Relaxed structures: Ba3ZrTi2O9

Shear strain was applied to Ba3ZrTi2O9 between [100] and [010]. The strain is the decrease of the right angle between them, in hundredths of a radian. Only the atoms relaxed in the strained cells.

Ba3ZrTi2O9 (Pmm2), unstable to distortion according to a learned potential, relaxed in r2SCAN (VASP):
{"group": "Pmm2", "cell": {"a": 4.077, "b": 12.1, "c": 4.16}, "sites": [["Ba", "1b", 0, 0.5, 0.0125], ["Ba", "2g", 0, 0.1752, 0.0053], ["O", "1a", 0, 0, 0.4931], ["O", "1c", 0.5, 0, 0.9943], ["O", "1d", 0.5, 0.5, 0.4818], ["O", "2g", 0, 0.337, 0.4911], ["O", "2h", 0.5, 0.1767, 0.4859], ["O", "2h", 0.5, 0.3372, 0.9688], ["Ti", "2h", 0.5, 0.3375, 0.5289], ["Zr", "1c", 0.5, 0, 0.4979]]}

Ba3ZrTi2O9 (Pmm2), +1.12% shear strain between [100] and [010], relaxed in PBE (VASP):
{"group": "P2", "cell": {"a": 4.098, "b": 4.209, "c": 12.151, "beta": 90.64}, "sites": [["Ba", "1a", 0, 0.0178, 0], ["Ba", "2e", 0.0003, 0.009, 0.3249], ["O", "1b", 0, 0.4897, 0.5], ["O", "1c", 0.5, 0.4789, 0], ["O", "1d", 0.5, 0.9933, 0.5], ["O", "2e", 0.0001, 0.4899, 0.163], ["O", "2e", 0.499, 0.4838, 0.6765], ["O", "2e", 0.4997, 0.9647, 0.8372], ["Ti", "2e", 0.4995, 0.5329, 0.8374], ["Zr", "1d", 0.5, 0.4994, 0.5]]}

Ba3ZrTi2O9 (Pmm2), +2.25% shear strain between [100] and [010], relaxed in PBE (VASP):
{"group": "P2", "cell": {"a": 4.098, "b": 4.209, "c": 12.152, "beta": 91.29}, "sites": [["Ba", "1a", 0, 0.0178, 0], ["Ba", "2e", 0.0007, 0.009, 0.3249], ["O", "1b", 0, 0.4898, 0.5], ["O", "1c", 0.5, 0.4789, 0], ["O", "1d", 0.5, 0.9933, 0.5], ["O", "2e", 0.0003, 0.4899, 0.163], ["O", "2e", 0.4979, 0.4838, 0.6765], ["O", "2e", 0.4994, 0.9647, 0.8372], ["Ti", "2e", 0.4991, 0.5328, 0.8374], ["Zr", "1d", 0.5, 0.4994, 0.5]]}

Ba3ZrTi2O9 (Pmm2), +3.38% shear strain between [100] and [010], relaxed in PBE (VASP):
{"group": "P2", "cell": {"a": 4.099, "b": 4.209, "c": 12.153, "beta": 91.94}, "sites": [["Ba", "1a", 0, 0.0179, 0], ["Ba", "2e", 0.0011, 0.0091, 0.3249], ["O", "1b", 0, 0.4898, 0.5], ["O", "1c", 0.5, 0.4788, 0], ["O", "1d", 0.5, 0.9933, 0.5], ["O", "2e", 0.0005, 0.4899, 0.1631], ["O", "2e", 0.4968, 0.4838, 0.6765], ["O", "2e", 0.4991, 0.9647, 0.8372], ["Ti", "2e", 0.4986, 0.5328, 0.8374], ["Zr", "1d", 0.5, 0.4994, 0.5]]}
